Relaxed structures: KBr

In KBr, one Br atom in 16 was replaced by Cl, Se or Te. All runs used one cell of 32 atoms, in which the atoms and the lattice relaxed.

Cl substituting for Br in KBr (Pm-3m), 1 in 16, relaxed in r2SCAN (VASP):
{"group": "Fm-3m", "cell": {"a": 15.852}, "sites": [["Br", "4a", 0, 0, 0], ["Br", "8c", 0.25, 0.25, 0.25], ["Br", "24d", 0, 0.25, 0.25], ["Br", "24e", 0, 0, 0.2513], ["Cl", "4b", 0, 0, 0.5], ["K", "32f", 0.1233, 0.1233, 0.3767], ["K", "32f", 0.1256, 0.1256, 0.1256]]}

Cl substituting for Br in KBr (Pm-3m), 1 in 16, relaxed in PBEsol (Quantum ESPRESSO):
{"group": "Fm-3m", "cell": {"a": 15.643}, "sites": [["Br", "4a", 0, 0, 0], ["Br", "8c", 0.25, 0.25, 0.25], ["Br", "24d", 0, 0.25, 0.25], ["Br", "24e", 0, 0, 0.251], ["Cl", "4b", 0, 0, 0.5], ["K", "32f", 0.1234, 0.1234, 0.3766], ["K", "32f", 0.1255, 0.1255, 0.1255]]}

Se substituting for Br in KBr (Pm-3m), 1 in 16, spin-polarized, relaxed in r2SCAN (VASP):
{"group": "Fm-3m", "cell": {"a": 15.911}, "sites": [["Br", "4a", 0, 0, 0], ["Br", "8c", 0.25, 0.25, 0.25], ["Br", "24d", 0, 0.25, 0.25], ["Br", "24e", 0, 0, 0.2496], ["K", "32f", 0.1252, 0.1252, 0.1252], ["K", "32f", 0.1254, 0.1254, 0.3746], ["Se", "4b", 0, 0, 0.5]]}

Se substituting for Br in KBr (Pm-3m), 1 in 16, spin-polarized, relaxed in PBEsol (Quantum ESPRESSO):
{"group": "Fm-3m", "cell": {"a": 15.688}, "sites": [["Br", "4a", 0, 0, 0], ["Br", "8c", 0.25, 0.25, 0.25], ["Br", "24d", 0, 0.25, 0.25], ["Br", "24e", 0, 0, 0.2497], ["K", "32f", 0.1251, 0.1251, 0.3749], ["K", "32f", 0.1253, 0.1253, 0.1253], ["Se", "4b", 0, 0, 0.5]]}

Te substituting for Br in KBr (Pm-3m), 1 in 16, spin-polarized, relaxed in r2SCAN (VASP):
{"group": "Fm-3m", "cell": {"a": 16.003}, "sites": [["Br", "4a", 0, 0, 0], ["Br", "8c", 0.25, 0.25, 0.25], ["Br", "24d", 0, 0.25, 0.25], ["Br", "24e", 0, 0, 0.2471], ["K", "32f", 0.1241, 0.1241, 0.1241], ["K", "32f", 0.1282, 0.1282, 0.3718], ["Te", "4b", 0, 0, 0.5]]}

Te substituting for Br in KBr (Pm-3m), 1 in 16, spin-polarized, relaxed in PBEsol (Quantum ESPRESSO):
{"group": "Fm-3m", "cell": {"a": 15.771}, "sites": [["Br", "4a", 0, 0, 0], ["Br", "8c", 0.25, 0.25, 0.25], ["Br", "24d", 0, 0.25, 0.25], ["Br", "24e", 0, 0, 0.2476], ["K", "32f", 0.1244, 0.1244, 0.1244], ["K", "32f", 0.1279, 0.1279, 0.3721], ["Te", "4b", 0, 0, 0.5]]}
